Relaxed structures: MgScGaO4

In MgScGaO4, a fraction x of the Ga atoms was replaced by Al. Every composition used one cell of 14 atoms with 2 of these sites, and the atoms and the lattice relaxed.

MgScAlO4 (R3m), relaxed in LDA (VASP):
{"group": "R3m", "cell": {"a": 3.214, "c": 24.611}, "sites": [["Al", "3a", 0, 0, 0.7867], ["Mg", "3a", 0, 0, 0.2173], ["O", "3a", 0, 0, 0.1208], ["O", "3a", 0, 0, 0.2968], ["O", "3a", 0, 0, 0.7119], ["O", "3a", 0, 0, 0.8621], ["Sc", "3a", 0, 0, 0.0044]]}
